Relaxed structures: GaAl4As4Sb

One point defect at a time was put into GaAl4As4Sb: Ga-on-Al antisite (site 3 of 4); Ga-on-As antisite (site 3 of 4); Ga interstitial. The perfect cell has 40 atoms. Its lattice was held, and the atoms relaxed.

A neutral Ga-on-Al antisite (site 3 of 4) in GaAl4As4Sb (R3m), 40-atom cell, relaxed in PBEsol:
{"group": "R3m", "cell": {"a": 8.152, "c": 49.922}, "sites": [["Al", "3a", 0, 0, 0.0017], ["Al", "3a", 0, 0, 0.4001], ["Al", "3a", 0, 0, 0.6032], ["Al", "9b", 0.0003, 0.5002, 0.7986], ["Al", "9b", 0.1667, 0.3333, 0.9366], ["Al", "9b", 0.1667, 0.3334, 0.335], ["Al", "9b", 0.1667, 0.3334, 0.7335], ["As", "3a", 0, 0, 0.1475], ["As", "3a", 0, 0, 0.3508], ["As", "3a", 0, 0, 0.7492], ["As", "3a", 0, 0, 0.9524], ["As", "9b", 0.0001, 0.5, 0.3508], ["As", "9b", 0.1667, 0.3333, 0.0826], ["As", "9b", 0.1667, 0.3334, 0.4808], ["As", "9b", 0.1667, 0.3334, 0.2857], ["Ga", "3a", 0, 0, 0.1965], ["Ga", "3a", 0, 0, 0.7985], ["Ga", "9b", 0.1669, 0.3337, 0.5298], ["Sb", "3a", 0, 0, 0.55], ["Sb", "9b", 0.1667, 0.3333, 0.8834]]}

A neutral Ga-on-As antisite (site 3 of 4) in GaAl4As4Sb (R3m), 40-atom cell, relaxed in PBEsol:
{"group": "R3m", "cell": {"a": 8.152, "c": 49.922}, "sites": [["Al", "3a", 0, 0, 0.0029], ["Al", "3a", 0, 0, 0.3985], ["Al", "3a", 0, 0, 0.6033], ["Al", "3a", 0, 0, 0.7986], ["Al", "9b", 0.0004, 0.5002, 0.4003], ["Al", "9b", 0.0029, 0.5014, 0.6043], ["Al", "9b", 0.1668, 0.3336, 0.1309], ["Al", "9b", 0.1674, 0.3348, 0.335], ["As", "3a", 0, 0, 0.3495], ["As", "3a", 0, 0, 0.7495], ["As", "3a", 0, 0, 0.9539], ["As", "9b", 0.0013, 0.5006, 0.3511], ["As", "9b", 0.1668, 0.3337, 0.4808], ["As", "9b", 0.1672, 0.3343, 0.2857], ["As", "9b", 0.1685, 0.3371, 0.0817], ["Ga", "3a", 0, 0, 0.1479], ["Ga", "3a", 0, 0, 0.195], ["Ga", "9b", 0.1677, 0.3354, 0.5295], ["Sb", "3a", 0, 0, 0.55], ["Sb", "9b", 0.1671, 0.3342, 0.8845]]}

A neutral Ga interstitial in GaAl4As4Sb (R3m), 40-atom cell, relaxed in PBEsol:
{"group": "R3m", "cell": {"a": 8.152, "c": 49.922}, "sites": [["Al", "3a", 0, 0, 0.0039], ["Al", "3a", 0, 0, 0.3997], ["Al", "3a", 0, 0, 0.6048], ["Al", "3a", 0, 0, 0.7984], ["Al", "9b", 0.0014, 0.5007, 0.4004], ["Al", "9b", 0.0088, 0.5044, 0.6046], ["Al", "9b", 0.1668, 0.3336, 0.3359], ["Al", "9b", 0.1679, 0.3357, 0.1307], ["As", "3a", 0, 0, 0.1452], ["As", "3a", 0, 0, 0.3507], ["As", "3a", 0, 0, 0.7494], ["As", "3a", 0, 0, 0.9548], ["As", "9b", 0.0012, 0.5006, 0.1466], ["As", "9b", 0.0015, 0.5007, 0.3513], ["As", "9b", 0.167, 0.3341, 0.0819], ["As", "9b", 0.1676, 0.3352, 0.2864], ["Ga", "3a", 0, 0, 0.1936], ["Ga", "3a", 0, 0, 0.2474], ["Ga", "9b", 0.0094, 0.5047, 0.1953], ["Sb", "3a", 0, 0, 0.5516], ["Sb", "9b", 0.0102, 0.5051, 0.5499]]}
